Relaxed structures: HfSnS3Te

In HfSnS3Te, every Sn atom was replaced by V, Zr or Pt. Each began in the structure of HfSnS3Te, and the atoms and the lattice relaxed within its symmetry.

HfSnS3Te (P3m1), relaxed in rev-vdW-DF2 (VASP):
{"group": "P3m1", "cell": {"a": 3.718, "c": 12.465}, "sites": [["Hf", "1c", "2/3", "1/3", 0.6172], ["S", "1a", 0, 0, 0.7308], ["S", "1b", "1/3", "2/3", 0.505], ["S", "1c", "2/3", "1/3", 0.2651], ["Sn", "1a", 0, 0, 0.1473], ["Te", "1b", "1/3", "2/3", 0.9847]]}

HfSnS3Te (P3m1), relaxed in vdW-DF3-opt2 (Quantum ESPRESSO):
{"group": "P3m1", "cell": {"a": 3.715, "c": 12.428}, "sites": [["Hf", "1c", "2/3", "1/3", 0.617], ["S", "1a", 0, 0, 0.7309], ["S", "1b", "1/3", "2/3", 0.5046], ["S", "1c", "2/3", "1/3", 0.2657], ["Sn", "1a", 0, 0, 0.1474], ["Te", "1b", "1/3", "2/3", 0.9845]]}

HfSnS3Te (P3m1), relaxed in vdW-DF-C09 (SIESTA):
{"group": "P3m1", "cell": {"a": 3.709, "c": 12.21}, "sites": [["Hf", "1c", "2/3", "1/3", 0.6163], ["S", "1a", 0, 0, 0.7325], ["S", "1b", "1/3", "2/3", 0.5016], ["S", "1c", "2/3", "1/3", 0.2704], ["Sn", "1a", 0, 0, 0.1483], ["Te", "1b", "1/3", "2/3", 0.9809]]}

HfVS3Te (P3m1), spin-polarized, relaxed in r2SCAN+rVV10 (VASP):
{"group": "P3m1", "cell": {"a": 3.57, "c": 12.285}, "sites": [["Hf", "1c", "2/3", "1/3", 0.6141], ["S", "1a", 0, 0, 0.7333], ["S", "1b", "1/3", "2/3", 0.4957], ["S", "1c", "2/3", "1/3", 0.2482], ["Te", "1b", "1/3", "2/3", 0.0029], ["V", "1a", 0, 0, 0.1559]]}

HfVS3Te (P3m1), spin-polarized, relaxed in rev-vdW-DF2 (VASP):
{"group": "P3m1", "cell": {"a": 3.54, "c": 12.132}, "sites": [["Hf", "1c", "2/3", "1/3", 0.615], ["S", "1a", 0, 0, 0.7382], ["S", "1b", "1/3", "2/3", 0.4925], ["S", "1c", "2/3", "1/3", 0.2491], ["Te", "1b", "1/3", "2/3", 0.0009], ["V", "1a", 0, 0, 0.1543]]}

HfVS3Te (P3m1), spin-polarized, relaxed in vdW-DF-C09 (SIESTA):
{"group": "P3m1", "cell": {"a": 3.526, "c": 11.943}, "sites": [["Hf", "1c", "2/3", "1/3", 0.6152], ["S", "1a", 0, 0, 0.7406], ["S", "1b", "1/3", "2/3", 0.4905], ["S", "1c", "2/3", "1/3", 0.252], ["Te", "1b", "1/3", "2/3", 0.9974], ["V", "1a", 0, 0, 0.1543]]}

HfZrS3Te (P3m1), relaxed in r2SCAN+rVV10 (VASP):
{"group": "P3m1", "cell": {"a": 3.719, "c": 12.406}, "sites": [["Hf", "1c", "2/3", "1/3", 0.6161], ["S", "1a", 0, 0, 0.7286], ["S", "1b", "1/3", "2/3", 0.5039], ["S", "1c", "2/3", "1/3", 0.2586], ["Te", "1b", "1/3", "2/3", 0.9927], ["Zr", "1a", 0, 0, 0.1501]]}

HfZrS3Te (P3m1), relaxed in rev-vdW-DF2 (VASP):
{"group": "P3m1", "cell": {"a": 3.685, "c": 12.36}, "sites": [["Hf", "1c", "2/3", "1/3", 0.6162], ["S", "1a", 0, 0, 0.7318], ["S", "1b", "1/3", "2/3", 0.5014], ["S", "1c", "2/3", "1/3", 0.2612], ["Te", "1b", "1/3", "2/3", 0.989], ["Zr", "1a", 0, 0, 0.1503]]}

HfZrS3Te (P3m1), relaxed in vdW-DF-C09 (SIESTA):
{"group": "P3m1", "cell": {"a": 3.666, "c": 12.151}, "sites": [["Hf", "1c", "2/3", "1/3", 0.616], ["S", "1a", 0, 0, 0.734], ["S", "1b", "1/3", "2/3", 0.4988], ["S", "1c", "2/3", "1/3", 0.2639], ["Te", "1b", "1/3", "2/3", 0.9864], ["Zr", "1a", 0, 0, 0.1508]]}

HfPtS3Te (P3m1), relaxed in r2SCAN+rVV10 (VASP):
{"group": "P3m1", "cell": {"a": 3.697, "c": 11.714}, "sites": [["Hf", "1c", "2/3", "1/3", 0.6157], ["Pt", "1a", 0, 0, 0.1408], ["S", "1a", 0, 0, 0.737], ["S", "1b", "1/3", "2/3", 0.4975], ["S", "1c", "2/3", "1/3", 0.2456], ["Te", "1b", "1/3", "2/3", 0.0134]]}

HfPtS3Te (P3m1), relaxed in rev-vdW-DF2 (VASP):
{"group": "P3m1", "cell": {"a": 3.699, "c": 11.569}, "sites": [["Hf", "1c", "2/3", "1/3", 0.6152], ["Pt", "1a", 0, 0, 0.142], ["S", "1a", 0, 0, 0.7393], ["S", "1b", "1/3", "2/3", 0.4946], ["S", "1c", "2/3", "1/3", 0.2484], ["Te", "1b", "1/3", "2/3", 0.0105]]}

HfPtS3Te (P3m1), relaxed in vdW-DF3-opt2 (Quantum ESPRESSO):
{"group": "P3m1", "cell": {"a": 3.696, "c": 11.547}, "sites": [["Hf", "1c", "2/3", "1/3", 0.6145], ["Pt", "1a", 0, 0, 0.1438], ["S", "1a", 0, 0, 0.7387], ["S", "1b", "1/3", "2/3", 0.4937], ["S", "1c", "2/3", "1/3", 0.2496], ["Te", "1b", "1/3", "2/3", 0.0096]]}

HfPtS3Te (P3m1), relaxed in vdW-DF-C09 (SIESTA):
{"group": "P3m1", "cell": {"a": 3.67, "c": 11.328}, "sites": [["Hf", "1c", "2/3", "1/3", 0.6138], ["Pt", "1a", 0, 0, 0.1459], ["S", "1a", 0, 0, 0.7415], ["S", "1b", "1/3", "2/3", 0.4894], ["S", "1c", "2/3", "1/3", 0.2541], ["Te", "1b", "1/3", "2/3", 0.0053]]}

HfPtS3Te (P3m1), held on the lattice of HfSnS3Te, relaxed in r2SCAN+rVV10 (VASP):
{"group": "P3m1", "cell": {"a": 3.74, "c": 12.415}, "sites": [["Hf", "1c", "2/3", "1/3", 0.6169], ["Pt", "1a", 0, 0, 0.1389], ["S", "1a", 0, 0, 0.73], ["S", "1b", "1/3", "2/3", 0.5063], ["S", "1c", "2/3", "1/3", 0.2372], ["Te", "1b", "1/3", "2/3", 0.0208]]}

HfPtS3Te (P3m1), held on the lattice of HfSnS3Te, relaxed in rev-vdW-DF2 (VASP):
{"group": "P3m1", "cell": {"a": 3.718, "c": 12.464}, "sites": [["Hf", "1c", "2/3", "1/3", 0.6189], ["Pt", "1a", 0, 0, 0.1376], ["S", "1a", 0, 0, 0.7335], ["S", "1b", "1/3", "2/3", 0.5068], ["S", "1c", "2/3", "1/3", 0.2369], ["Te", "1b", "1/3", "2/3", 0.0163]]}

HfPtS3Te (P3m1), held on the lattice of HfSnS3Te, relaxed in vdW-DF-C09 (SIESTA):
{"group": "P3m1", "cell": {"a": 3.708, "c": 12.216}, "sites": [["Hf", "1c", "2/3", "1/3", 0.6159], ["Pt", "1a", 0, 0, 0.1426], ["S", "1a", 0, 0, 0.7331], ["S", "1b", "1/3", "2/3", 0.501], ["S", "1c", "2/3", "1/3", 0.2432], ["Te", "1b", "1/3", "2/3", 0.0141]]}
